Computed properties of Hf4MnFe3 (P4/mmm)

The starting structure is a calculated one from the Alexandria database (agm006003373).

How was it computed?
PBEsol: plane-wave DFT (our DFT code), gave the structure
PBEsol+SOC: plane-wave DFT (VASP), at the PBEsol geometry
PET-OMat-S: machine-learned potential, relaxed for itself
r2SCAN: meta-GGA DFT (our DFT code), relaxed for itself

Computing times, on virtual CPUs of a shared AMD EPYC server
Method | k-points | One run
PBEsol (our DFT code) | 12×12×3 | 91 s on 1 CPU
PBEsol+SOC (VASP) | 12×12×3 | not given
r2SCAN (our DFT code) | 12×12×3 | 54 s on 4 CPUs
PET-OMat-S | n/a | under 1 s on 1 CPU
PBEsol+DMFT (w2dynamics) | 12×12×4 | not given
One run is the wall time to compute the 8-atom cell from scratch, at fixed geometry with those k-points, plus any analysis of its bands, orbitals and charges, which differs between methods. DMFT's k-points and times are for primitive cells, which can have fewer atoms, and one run covers its bands and all the iterations of its loop.

The formation energy's elemental references include antiferromagnetic fcc Mn. The density of states is a broadened average over interpolated bands, and can be 20% or more from the value at the Fermi level itself. The spins were started parallel, and another order may lie lower.

What does the calculation predict?
Property | PBEsol | PBEsol+SOC | PET-OMat-S | r2SCAN
Formation energy (eV/atom) | −0.301 | n/a | −0.301 | −0.091
Spin moment per atom (μB) | 0.03 | 0.00 | n/a | 0.05
Volume per atom (Å³) | 14.92 | n/a | 15.44 | 15.33
Bulk modulus (GPa) | 184 | n/a | 166 | 87
Density of states at E_F (states/eV per atom) | 0.55 | 0.63 | n/a | 0.41
Shear modulus (GPa) | 86 | n/a | 78 | 86
Debye temperature from elasticity (K) | 347 | n/a | 333 | 342
Highest phonon at Γ (cm⁻¹) | 253 | n/a | 245 | 258

It has no band gap in PBEsol, and the states at the Fermi level are mainly Mn d and Fe d. Dynamical mean-field theory (PBEsol+DMFT in w2dynamics; U = 6.6 eV and J = 0.82 eV on Fe d; U = 6 eV and J = 0.76 eV on Mn d) describes the paramagnet at 600 K. Such results depend on U and J. The paramagnet is a Fermi liquid. It has a mass enhancement of 1.4 and no large unscreened d moment.

What is known of its stability?
At 0 K, PBEsol finds no imaginary vibration at the zone centre.

Where are the atoms?
The crystal is tetragonal (P4/mmm). Its primitive cell in POSCAR format:
Hf4MnFe3
1.0
3.1 0 0
0 3.1 0
0 0 12.4239
Mn Fe Hf
1 3 4
Direct
0.5 0.5 0
0.5 0.5 0.5
0.5 0.5 0.2529
0.5 0.5 0.7471
0 0 0.1248
0 0 0.8752
0 0 0.375
0 0 0.625